Relaxed structures: CsHgF3

Biaxial strain was applied to CsHgF3 in the (111) plane. Positive strain is tensile. The atoms and the rest of the lattice relaxed, so that the only stress is the imposed one.

CsHgF3 (Pm-3m), relaxed in r2SCAN (VASP):
{"group": "Pm-3m", "cell": {"a": 4.597}, "sites": [["Cs", "1a", 0, 0, 0], ["F", "3c", 0, 0.5, 0.5], ["Hg", "1b", 0.5, 0.5, 0.5]]}

CsHgF3 (Pm-3m), relaxed in LDA (GPAW):
{"group": "Pm-3m", "cell": {"a": 4.495}, "sites": [["Cs", "1a", 0, 0, 0], ["F", "3c", 0, 0.5, 0.5], ["Hg", "1b", 0.5, 0.5, 0.5]]}

CsHgF3 (Pm-3m), relaxed in PBEsol+D3(BJ) (SIESTA):
{"group": "Pm-3m", "cell": {"a": 4.5}, "sites": [["Cs", "1a", 0, 0, 0], ["F", "3c", 0, 0.5, 0.5], ["Hg", "1b", 0.5, 0.5, 0.5]]}

CsHgF3 (Pm-3m), -1.2% biaxial strain in the (111) plane, relaxed in r2SCAN (VASP):
{"group": "R-3m", "cell": {"a": 6.423, "c": 8.088}, "sites": [["Cs", "3a", 0, 0, 0], ["F", "9e", 0, 0.5, 0], ["Hg", "3b", 0, 0, 0.5]]}

CsHgF3 (Pm-3m), -1.2% biaxial strain in the (111) plane, relaxed in PBEsol (VASP):
{"group": "R-3m", "cell": {"a": 6.398, "c": 8.06}, "sites": [["Cs", "3a", 0, 0, 0], ["F", "9e", 0, 0.5, 0], ["Hg", "3b", 0, 0, 0.5]]}

CsHgF3 (Pm-3m), -1.2% biaxial strain in the (111) plane, relaxed in LDA (GPAW):
{"group": "R-3m", "cell": {"a": 6.28, "c": 7.921}, "sites": [["Cs", "3a", 0, 0, 0], ["F", "9e", 0, 0.5, 0], ["Hg", "3b", 0, 0, 0.5]]}

CsHgF3 (Pm-3m), -1.2% biaxial strain in the (111) plane, relaxed in PBEsol+D3(BJ) (SIESTA):
{"group": "R-3m", "cell": {"a": 6.289, "c": 7.936}, "sites": [["Cs", "3a", 0, 0, 0], ["F", "9e", 0, 0.5, 0], ["Hg", "3b", 0, 0, 0.5]]}

CsHgF3 (Pm-3m), -2.4% biaxial strain in the (111) plane, relaxed in r2SCAN (VASP):
{"group": "R-3m", "cell": {"a": 6.345, "c": 8.218}, "sites": [["Cs", "3a", 0, 0, 0], ["F", "9e", 0, 0.5, 0], ["Hg", "3b", 0, 0, 0.5]]}

CsHgF3 (Pm-3m), -2.4% biaxial strain in the (111) plane, relaxed in PBEsol (VASP):
{"group": "R-3m", "cell": {"a": 6.32, "c": 8.193}, "sites": [["Cs", "3a", 0, 0, 0], ["F", "9e", 0, 0.5, 0], ["Hg", "3b", 0, 0, 0.5]]}

CsHgF3 (Pm-3m), -2.4% biaxial strain in the (111) plane, relaxed in LDA (GPAW):
{"group": "R-3m", "cell": {"a": 6.204, "c": 8.06}, "sites": [["Cs", "3a", 0, 0, 0], ["F", "9e", 0, 0.5, 0], ["Hg", "3b", 0, 0, 0.5]]}

CsHgF3 (Pm-3m), -2.4% biaxial strain in the (111) plane, relaxed in PBEsol+D3(BJ) (SIESTA):
{"group": "R-3m", "cell": {"a": 6.213, "c": 8.093}, "sites": [["Cs", "3a", 0, 0, 0], ["F", "9e", 0, 0.5, 0], ["Hg", "3b", 0, 0, 0.5]]}

CsHgF3 (Pm-3m), -3.6% biaxial strain in the (111) plane, relaxed in r2SCAN (VASP):
{"group": "R-3m", "cell": {"a": 6.267, "c": 8.351}, "sites": [["Cs", "3a", 0, 0, 0], ["F", "9e", 0, 0.5, 0], ["Hg", "3b", 0, 0, 0.5]]}

CsHgF3 (Pm-3m), -3.6% biaxial strain in the (111) plane, relaxed in PBEsol (VASP):
{"group": "R-3m", "cell": {"a": 6.243, "c": 8.331}, "sites": [["Cs", "3a", 0, 0, 0], ["F", "9e", 0, 0.5, 0], ["Hg", "3b", 0, 0, 0.5]]}

CsHgF3 (Pm-3m), -3.6% biaxial strain in the (111) plane, relaxed in LDA (GPAW):
{"group": "R-3m", "cell": {"a": 6.127, "c": 8.202}, "sites": [["Cs", "3a", 0, 0, 0], ["F", "9e", 0, 0.5, 0], ["Hg", "3b", 0, 0, 0.5]]}

CsHgF3 (Pm-3m), -3.6% biaxial strain in the (111) plane, relaxed in PBEsol+D3(BJ) (SIESTA):
{"group": "R-3m", "cell": {"a": 6.136, "c": 8.249}, "sites": [["Cs", "3a", 0, 0, 0], ["F", "9e", 0, 0.5, 0], ["Hg", "3b", 0, 0, 0.5]]}

CsHgF3 (Pm-3m), -3.6% biaxial strain in the (111) plane, other dimensions held, relaxed in r2SCAN (VASP):
{"group": "R-3m", "cell": {"a": 6.267, "c": 7.962}, "sites": [["Cs", "3a", 0, 0, 0], ["F", "9e", 0, 0.5, 0], ["Hg", "3b", 0, 0, 0.5]]}

CsHgF3 (Pm-3m), -3.6% biaxial strain in the (111) plane, other dimensions held, relaxed in PBEsol (VASP):
{"group": "R-3m", "cell": {"a": 6.243, "c": 7.931}, "sites": [["Cs", "3a", 0, 0, 0], ["F", "9e", 0, 0.5, 0], ["Hg", "3b", 0, 0, 0.5]]}

CsHgF3 (Pm-3m), -3.6% biaxial strain in the (111) plane, other dimensions held, relaxed in LDA (GPAW):
{"group": "R-3m", "cell": {"a": 6.127, "c": 7.785}, "sites": [["Cs", "3a", 0, 0, 0], ["F", "9e", 0, 0.5, 0], ["Hg", "3b", 0, 0, 0.5]]}

CsHgF3 (Pm-3m), -3.6% biaxial strain in the (111) plane, other dimensions held, relaxed in PBEsol+D3(BJ) (SIESTA):
{"group": "R-3m", "cell": {"a": 6.136, "c": 7.796}, "sites": [["Cs", "3a", 0, 0, 0], ["F", "9e", 0, 0.5, 0], ["Hg", "3b", 0, 0, 0.5]]}
